Relaxed structures: YWO4

Films of YWO4 with (010) faces were cut to different thicknesses. Each has the bulk's composition, and bare surfaces. Indices refer to the conventional cell of the ordered crystal (Cmmm). On the tetragonal axes of the simpler crystal in which Y and W aren't told apart, (010) is of the type {110}. The in-plane lattice was held at the bulk's, and all atoms relaxed.

The (010) surface of YWO4 (Cmmm), 3.4 Å film, relaxed in r2SCAN:
6
Lattice="3.2993 0 0 0 6.8 0 0 0 15.3903" pbc="T T F"
O 0 0 6.537
W 1.65 0 7.695
O 1.65 1.992 7.695
Y 0 3.4 7.695
O 1.65 4.808 7.695
O 0 0 8.853

The (010) surface of YWO4 (Cmmm), 3.4 Å film, relaxed in PBEsol:
6
Lattice="3.2852 0 0 0 6.7877 0 0 0 15.3903" pbc="T T F"
O 0 0 6.537
W 1.643 0 7.695
O 1.643 1.989 7.695
Y 0 3.394 7.695
O 1.643 4.798 7.695
O 0 0 8.853

The (010) surface of YWO4 (Cmmm), 6.9 Å film, relaxed in r2SCAN:
12
Lattice="3.2993 0 0 0 6.8 0 0 0 18.8398" pbc="T T F"
O 0 0 6.384
W 1.65 0 7.405
O 1.65 1.933 7.552
O 1.65 4.867 7.552
Y 0 3.4 7.947
O 0 0 8.76
O 0 3.4 10.079
Y 0 0 10.892
O 1.65 1.467 11.288
O 1.65 5.333 11.288
W 1.65 3.4 11.435
O 0 3.4 12.456

The (010) surface of YWO4 (Cmmm), 6.9 Å film, relaxed in PBEsol:
12
Lattice="3.2852 0 0 0 6.7877 0 0 0 18.8398" pbc="T T F"
O 0 0 6.392
W 1.643 0 7.414
O 1.643 1.939 7.555
O 1.643 4.849 7.555
Y 0 3.394 7.95
O 0 0 8.76
O 0 3.394 10.08
Y 0 0 10.889
O 1.643 1.455 11.284
O 1.643 5.333 11.284
W 1.643 3.394 11.426
O 0 3.394 12.448

The (010) surface of YWO4 (Cmmm), 10.3 Å film, relaxed in r2SCAN:
18
Lattice="3.2993 0 0 0 6.8 0 0 0 22.2892" pbc="T T F"
O 0 0 6.474
W 1.65 0 7.503
O 1.65 1.928 7.508
O 1.65 4.872 7.508
Y 0 3.4 7.848
O 0 0 8.842
O 0 3.4 9.946
Y 0 0 11.145
O 1.65 1.511 11.145
W 1.65 3.4 11.145
O 1.65 5.289 11.145
O 0 3.4 12.343
O 0 0 13.447
Y 0 3.4 14.441
W 1.65 0 14.786
O 1.65 1.928 14.781
O 1.65 4.872 14.781
O 0 0 15.815

The (010) surface of YWO4 (Cmmm), 10.3 Å film, relaxed in PBEsol:
18
Lattice="3.2852 0 0 0 6.7877 0 0 0 22.2892" pbc="T T F"
O 0 0 6.494
W 1.643 0 7.521
O 1.643 1.935 7.523
O 1.643 4.853 7.523
Y 0 3.394 7.854
O 0 0 8.856
O 0 3.394 9.953
Y 0 0 11.145
O 1.643 1.504 11.145
W 1.643 3.394 11.145
O 1.643 5.284 11.145
O 0 3.394 12.336
O 0 0 13.433
Y 0 3.394 14.436
W 1.643 0 14.769
O 1.643 1.935 14.766
O 1.643 4.853 14.766
O 0 0 15.795

The (010) surface of YWO4 (Cmmm), 13.8 Å film, relaxed in r2SCAN:
24
Lattice="3.2993 0 0 0 6.8 0 0 0 25.7387" pbc="T T F"
O 0 0 6.408
W 1.65 0 7.439
O 1.65 1.93 7.503
O 1.65 4.87 7.503
Y 0 3.4 7.891
O 0 0 8.773
O 0 3.4 9.998
Y 0 0 11.038
O 1.65 1.515 11.116
O 1.65 5.285 11.116
W 1.65 3.4 11.233
O 0 3.4 12.426
O 0 0 13.313
W 1.65 0 14.506
O 1.65 1.885 14.623
O 1.65 4.915 14.623
Y 0 3.4 14.7
O 0 0 15.74
O 0 3.4 16.966
Y 0 0 17.848
O 1.65 1.47 18.235
O 1.65 5.33 18.235
W 1.65 3.4 18.3
O 0 3.4 19.33

The (010) surface of YWO4 (Cmmm), 13.8 Å film, relaxed in PBEsol:
24
Lattice="3.2852 0 0 0 6.7877 0 0 0 25.7387" pbc="T T F"
O 0 0 6.434
W 1.643 0 7.463
O 1.643 1.937 7.528
O 1.643 4.851 7.528
Y 0 3.394 7.907
O 0 0 8.794
O 0 3.394 10.016
Y 0 0 11.041
O 1.643 1.506 11.135
O 1.643 5.282 11.135
W 1.643 3.394 11.242
O 0 3.394 12.428
O 0 0 13.311
W 1.643 0 14.497
O 1.643 1.888 14.604
O 1.643 4.9 14.604
Y 0 3.394 14.698
O 0 0 15.722
O 0 3.394 16.945
Y 0 0 17.832
O 1.643 1.457 18.211
O 1.643 5.331 18.211
W 1.643 3.394 18.275
O 0 3.394 19.305
